Magnetic moments of Tb3Fe4Sn4 (Fmm2)

The starting structure is that of Eu3Ir4Ge4 (I-43m), with Eu replaced by Tb, Ir replaced by Fe, and Ge replaced by Sn.

VASP relaxed the atoms and the lattice in PBE, with PBE PAW potentials (Fe_pv, Sn_d, Tb_3), a 520 eV cutoff, Gaussian smearing of 0.1 eV and 4×4×3 k-points along the computed cell's own vectors. The spins are collinear and spin–orbit coupling is left out, so no moment has an orbital part. An atom's moment is the part within a sphere round it, so the atoms' moments needn't add up to the cell's. In a test, such moments on V to Ni lay typically 0.2 to 0.4 μB from measured ordered moments. In a test, a search of spin orders like the one below ended with antiparallel spins for three in four known antiferromagnets, and with parallel ones for seven in eight ferromagnets.

Computing times, on virtual CPUs of a shared Intel Xeon server
Method | k-points | Work | Runs | Total CPU time
PBE (VASP) | 4×4×3 | 1 cell of 22 atoms, relaxed | 11 | 9.1 h
A total includes any relaxation, mostly from another method's geometry, and further runs for band edges, spin states, other properties or references, whose cells and meshes can differ.

The relaxed crystal lies within 0.1 Å of the higher symmetry I-43m. In a test of crystals so near a higher symmetry, about one in twenty had stopped over 1 meV per atom short of its minimum. The 4f electrons of Tb are frozen in the core, as in Tb³⁺, so no computed moment includes theirs. By Hund's rules the free ion has 9 μB, from spin and orbit together, and a crystal's field can lower that. The PBE formation energy is against the pure elements, each relaxed by the same method, and has no fitted corrections. In a test on known compounds, such values lay typically 0.05 eV per atom from measured enthalpies, and over 0.18 in one case of ten. It doesn't show whether the crystal is stable against other compounds.

Net spin moment of the 22-atom cell, without the 4f electrons of Tb: PBE gives 0.00 μB
Formation energy: PBE gives −0.241 eV/atom
Volume: PBE gives 21.58 Å³ per atom

In PBE the state given has antiparallel spins that cancel, and no gap or one of under 0.1 eV. Its spins started with sizes of 3 μB on Fe. The cell was doubled to hold this order. The crystal was first relaxed from a start with parallel spins, and two other patterns of signs were then tried at that geometry. The lower lay 18 meV per atom of Fe below the first state, so it was relaxed in its turn and is the one given. The first had parallel spins, with a net moment of 16.08 μB for this cell. An order that wasn't tried may lie lower. The relaxation kept the symmetry of the atoms and their starting spins. Any distortions of under 0.02 Å were then averaged out. The crystal started in the space group I-43m and ended in Fmm2. That change may belong to this one state at 0 K, and need not be seen in a sample.

The crystal is orthorhombic (Fmm2). Its 22-atom cell in extended XYZ format, in Å:
22
Lattice="-3.8805 3.8805 -3.9146 3.8805 -3.8805 -3.9146 -7.8119 -7.8119 0" pbc="T T T"
Fe -0.848 0.848 -0.857
Fe -4.792 -4.792 -3.081
Fe -6.926 -6.926 -6.996
Fe 0.848 -0.848 -0.857
Fe -4.754 -3.058 -4.772
Fe -0.886 -0.886 -6.996
Fe -3.02 -3.02 -3.081
Fe -3.058 -4.754 -4.772
Sn 1.581 -1.581 -6.214
Sn -6.21 -6.21 -1.613
Sn -5.508 -5.508 -5.527
Sn -1.581 1.581 -6.214
Sn -2.325 -5.487 -2.299
Sn -2.304 -2.304 -5.527
Sn -1.602 -1.602 -1.613
Sn -5.487 -2.325 -2.299
Tb 0 0 -3.915
Tb -3.919 -7.799 -3.893
Tb -7.799 -3.919 -3.893
Tb -3.906 -3.906 0
Tb -3.893 -0.013 -3.893
Tb -0.013 -3.893 -3.893

Spin moments in μB, without the 4f electrons of Tb, in the same order of atoms:
PBE: 2.17 −2.11 2.11 2.17 −2.17 2.11 −2.11 −2.17 −0.08 −0.01 0.01 −0.08 0.08 0.01 −0.01 0.08 −0.08 0.00 0.00 0.08 0.00 0.00